Relaxed structures: CdZnTe2

The amount of Hg in CdZnTe2 was varied, by putting it in place of one Cd atom (site 3 of 4) in cells of 32 and 16 atoms. In each cell the atoms and the lattice relaxed.

CdZnTe2 (Cm), relaxed in HSE06:
{"group": "Cm", "cell": {"a": 16.708, "b": 4.471, "c": 15.549, "beta": 118.0}, "sites": [["Cd", "2a", 0.0038, 0.5, 0.4167], ["Cd", "2a", 0.2456, 0.5, 0.2087], ["Cd", "2a", 0.2499, 0, 0.9548], ["Cd", "2a", 0.498, 0.5, 0.6691], ["Te", "2a", 0.0535, 0.5, 0.1088], ["Te", "2a", 0.0577, 0, 0.8723], ["Te", "2a", 0.0681, 0, 0.3568], ["Te", "2a", 0.0725, 0.5, 0.621], ["Te", "2a", 0.3054, 0.5, 0.5686], ["Te", "2a", 0.3126, 0, 0.3327], ["Te", "2a", 0.3144, 0, 0.8148], ["Te", "2a", 0.3199, 0.5, 0.0783], ["Zn", "2a", 0.0004, 0, 0.1635], ["Zn", "2a", 0.2486, 0, 0.4599], ["Zn", "2a", 0.2536, 0.5, 0.7071], ["Zn", "2a", 0.4959, 0, 0.9169]]}

CdZnTe2 (Cm), relaxed in PBEsol:
{"group": "Cm", "cell": {"a": 16.516, "b": 4.413, "c": 15.354, "beta": 118.0}, "sites": [["Cd", "2a", 0.0023, 0, 0.3309], ["Cd", "2a", 0.2503, 0.5, 0.0457], ["Cd", "2a", 0.2548, 0, 0.7916], ["Cd", "2a", 0.4962, 0, 0.5833], ["Te", "2a", 0.1796, 0, 0.9213], ["Te", "2a", 0.1855, 0.5, 0.1855], ["Te", "2a", 0.1874, 0.5, 0.6667], ["Te", "2a", 0.195, 0, 0.4316], ["Te", "2a", 0.4269, 0, 0.3785], ["Te", "2a", 0.4316, 0.5, 0.6435], ["Te", "2a", 0.4425, 0.5, 0.1272], ["Te", "2a", 0.4469, 0, 0.8915], ["Zn", "2a", 0.0043, 0.5, 0.0832], ["Zn", "2a", 0.2461, 0, 0.2928], ["Zn", "2a", 0.2514, 0.5, 0.5398], ["Zn", "2a", 0.4993, 0.5, 0.8366]]}

CdZnTe2 (Cm), relaxed in r2SCAN:
{"group": "Cm", "cell": {"a": 16.683, "b": 4.452, "c": 15.503, "beta": 118.03}, "sites": [["Cd", "2a", 0.0039, 0.5, 0.4167], ["Cd", "2a", 0.2452, 0.5, 0.2085], ["Cd", "2a", 0.2498, 0, 0.9542], ["Cd", "2a", 0.4977, 0.5, 0.6692], ["Te", "2a", 0.0529, 0.5, 0.1083], ["Te", "2a", 0.0575, 0, 0.873], ["Te", "2a", 0.0685, 0, 0.3562], ["Te", "2a", 0.0734, 0.5, 0.6217], ["Te", "2a", 0.3048, 0.5, 0.5683], ["Te", "2a", 0.3127, 0, 0.3336], ["Te", "2a", 0.3147, 0, 0.8143], ["Te", "2a", 0.3206, 0.5, 0.0789], ["Zn", "2a", 0.0005, 0, 0.1632], ["Zn", "2a", 0.2484, 0, 0.4599], ["Zn", "2a", 0.2539, 0.5, 0.7069], ["Zn", "2a", 0.4956, 0, 0.9168]]}

Hg substituting for Cd (site 3 of 4) in CdZnTe2 (Cm), 12.5% Hg, relaxed in HSE06:
32
Lattice="8.3524 -2.2361 -0.0041 0.0001 -8.9441 0.0007 -1.0662 2.237 -13.7277" pbc="T T T"
Te 3.708 -4.47 -12.655
Te 3.704 0.002 -12.653
Te 7.387 -6.709 -12.238
Te 7.378 -2.235 -12.24
Zn 6.099 -8.94 -11.48
Zn 6.102 -4.476 -11.482
Cd 1.516 -4.471 -10.867
Hg 1.498 0.002 -10.872
Te 1.734 -6.705 -9.163
Te 1.732 -2.236 -9.164
Te 5.826 -8.945 -8.829
Te 5.825 -4.472 -8.83
Cd 4.315 -6.71 -8.01
Cd 4.313 -2.235 -8.011
Zn -0.26 -6.709 -7.415
Zn -0.261 -2.233 -7.416
Te -0.104 -4.471 -5.924
Te -0.105 0.001 -5.922
Te 3.974 -6.708 -5.203
Te 3.974 -2.237 -5.204
Cd 2.38 -4.472 -4.542
Cd 2.381 0 -4.543
Zn 6.374 -6.707 -4.025
Zn 6.373 -2.235 -4.025
Te 6.6 -8.944 -2.545
Te 6.601 -4.471 -2.545
Te 1.895 -8.944 -1.752
Te 1.894 -4.473 -1.752
Zn 0.536 -6.709 -1.142
Zn 0.54 -2.236 -1.144
Cd 4.505 -8.944 -0.62
Cd 4.504 -4.471 -0.621

Hg substituting for Cd (site 3 of 4) in CdZnTe2 (Cm), 12.5% Hg, relaxed in PBEsol:
32
Lattice="8.259 -2.2077 -0.0017 0.0002 -8.8303 0.0013 -1.058 2.2095 -13.5602" pbc="T T T"
Te 3.667 -4.412 -12.494
Te 3.668 0.004 -12.498
Te 7.297 -6.623 -12.091
Te 7.281 -2.207 -12.097
Zn 6.032 -8.825 -11.34
Zn 6.034 -4.42 -11.342
Cd 1.491 -4.412 -10.735
Hg 1.473 0.004 -10.743
Te 1.709 -6.614 -9.037
Te 1.708 -2.209 -9.039
Te 5.766 -8.832 -8.724
Te 5.767 -4.415 -8.725
Cd 4.267 -6.624 -7.908
Cd 4.265 -2.208 -7.909
Zn -0.263 -6.622 -7.319
Zn -0.263 -2.205 -7.319
Te -0.11 -4.413 -5.852
Te -0.111 0.002 -5.853
Te 3.935 -6.624 -5.131
Te 3.935 -2.209 -5.132
Cd 2.346 -4.416 -4.485
Cd 2.346 -0.001 -4.487
Zn 6.304 -6.622 -3.972
Zn 6.304 -2.206 -3.973
Te 6.533 -8.829 -2.517
Te 6.533 -4.414 -2.518
Te 1.868 -8.831 -1.724
Te 1.868 -4.416 -1.723
Zn 0.528 -6.624 -1.129
Zn 0.53 -2.208 -1.132
Cd 4.455 -8.828 -0.62
Cd 4.455 -4.414 -0.62

Hg substituting for Cd (site 3 of 4) in CdZnTe2 (Cm), 12.5% Hg, relaxed in r2SCAN:
32
Lattice="8.3425 -2.2266 -0.0031 0.0001 -8.9061 0.0008 -1.0666 2.2277 -13.6853" pbc="T T T"
Te 3.708 -4.451 -12.607
Te 3.708 0.003 -12.608
Te 7.372 -6.68 -12.205
Te 7.352 -2.226 -12.213
Zn 6.092 -8.9 -11.447
Zn 6.094 -4.459 -11.45
Cd 1.506 -4.451 -10.833
Hg 1.479 0.003 -10.845
Te 1.728 -6.674 -9.117
Te 1.726 -2.228 -9.118
Te 5.831 -8.907 -8.81
Te 5.831 -4.453 -8.81
Cd 4.314 -6.681 -7.983
Cd 4.311 -2.226 -7.984
Zn -0.264 -6.68 -7.391
Zn -0.265 -2.224 -7.391
Te -0.112 -4.452 -5.907
Te -0.113 0.001 -5.908
Te 3.979 -6.68 -5.177
Te 3.979 -2.227 -5.177
Cd 2.37 -4.454 -4.526
Cd 2.369 -0.001 -4.528
Zn 6.37 -6.679 -4.013
Zn 6.37 -2.225 -4.014
Te 6.603 -8.905 -2.543
Te 6.602 -4.452 -2.544
Te 1.885 -8.906 -1.737
Te 1.885 -4.454 -1.736
Zn 0.531 -6.68 -1.138
Zn 0.534 -2.227 -1.143
Cd 4.502 -8.906 -0.626
Cd 4.502 -4.451 -0.626

Hg substituting for Cd (site 3 of 4) in CdZnTe2 (Cm), 25% Hg, relaxed in HSE06:
16
Lattice="-0.0001 -4.4735 -0.0004 8.3504 2.2368 -0.0025 1.0685 2.2378 13.7254" pbc="T T T"
Te 4.77 -2.238 1.075
Te 8.443 0.001 1.488
Zn 7.164 2.238 2.25
Hg 2.564 -2.238 2.855
Te 2.801 -0.001 4.562
Te 6.892 2.238 4.9
Cd 5.381 0.001 5.716
Zn 0.809 0 6.31
Te 0.966 -2.237 7.802
Te 5.042 0.002 8.523
Cd 3.449 -2.235 9.185
Zn 7.441 0 9.701
Te 7.668 2.237 11.181
Te 2.963 2.238 11.975
Zn 1.608 0.002 12.581
Cd 5.572 2.237 13.108

Hg substituting for Cd (site 3 of 4) in CdZnTe2 (Cm), 25% Hg, relaxed in PBEsol:
16
Lattice="-0.0001 -4.4169 -0.0007 8.2575 2.2087 0 1.0605 2.2106 13.5589" pbc="T T T"
Te 4.723 -2.211 1.063
Te 8.337 0.002 1.464
Zn 7.086 2.211 2.222
Hg 2.528 -2.21 2.818
Te 2.77 -0.002 4.523
Te 6.827 2.212 4.837
Cd 5.328 0.003 5.652
Zn 0.799 0 6.24
Te 0.952 -2.208 7.705
Te 4.994 0.003 8.429
Cd 3.407 -2.206 9.074
Zn 7.364 0.001 9.587
Te 7.593 2.209 11.04
Te 2.929 2.211 11.837
Zn 1.591 0.003 12.425
Cd 5.516 2.208 12.94

Hg substituting for Cd (site 3 of 4) in CdZnTe2 (Cm), 25% Hg, relaxed in r2SCAN:
16
Lattice="-0.0001 -4.4544 -0.0005 8.3415 2.2274 -0.001 1.0698 2.2287 13.6839" pbc="T T T"
Te 4.772 -2.229 1.079
Te 8.418 0.002 1.473
Zn 7.155 2.229 2.24
Hg 2.543 -2.231 2.843
Te 2.798 -0.003 4.568
Te 6.901 2.23 4.878
Cd 5.384 0.003 5.702
Zn 0.808 0 6.293
Te 0.959 -2.227 7.776
Te 5.049 0.003 8.508
Cd 3.441 -2.224 9.159
Zn 7.44 0.001 9.672
Te 7.672 2.228 11.141
Te 2.956 2.23 11.949
Zn 1.604 0.002 12.539
Cd 5.572 2.227 13.061
